Cd2Hg2Zn2Se3S3 (Pm)

This crystal was derived from CdHgZnTe3 (P3m1; itself made from HgTe by substitution) by replacing Te by Se, then making a 1 + 1 superlattice of Se and S (11-20) planes (on the ordered crystal's own axes).

How was it computed?
The geometry is from PBEsol (VASP, 450 eV cutoff) under symmetry constraints. Single-point runs followed with the hybrid PBE0 (VASP). Values from the machine-learned potential PET-OMat-S follow a separate relaxation.

Computing times, on virtual CPUs of a shared server
Method | k-points | One run
PBEsol (VASP) | 6×4×3 | not given
TASK (GPAW) | 6×4×3 | 27 min on 8 CPUs
PBE0 (VASP) | 4×2×2 | not given
PET-OMat-S | n/a | under 1 s on 1 CPU
One run is the wall time to compute the 12-atom cell from scratch, at fixed geometry with those k-points, plus any analysis of its bands, orbitals and charges, which differs between methods.

Spin-orbit coupling is left out of the properties listed below, though the crystal holds Hg. The formation energy's elemental references include the S8 molecule.

What does the calculation predict?
Property | Method and value
Band gap (eV) | PBEsol gives 0.15, PBE0 gives 1.87
Formation energy (eV/atom) | PBEsol gives −0.470, PET-OMat-S gives −0.485
Volume per atom (Å³) | PBEsol gives 24.74, PET-OMat-S gives 26.15
Bulk modulus (GPa) | PET-OMat-S gives 50

The PBEsol gap is so narrow that the bands may be crossed or inverted.

What is known of its stability?
At 0 K, PET-OMat-S finds no imaginary vibration in a supercell of 24 atoms.

Where are the atoms?
The crystal is monoclinic (Pm). Its primitive cell in extended XYZ format, in Å:
12
Lattice="0 0 -4.1073 0.0005 -7.1077 0 -10.1684 0.0007 0" pbc="T T T"
Zn -10.142 -0.058 0
Zn -0.043 -3.493 -2.054
Cd -6.782 -4.796 0
Cd -6.909 -1.122 -2.054
S -7.812 -7.1 0
S -4.269 -4.734 0
S -0.673 -2.367 0
Se -7.79 -3.559 -2.054
Se -4.297 -1.195 -2.054
Se -0.687 -5.923 -2.054
Hg -3.209 -2.418 0
Hg -3.31 -5.879 -2.054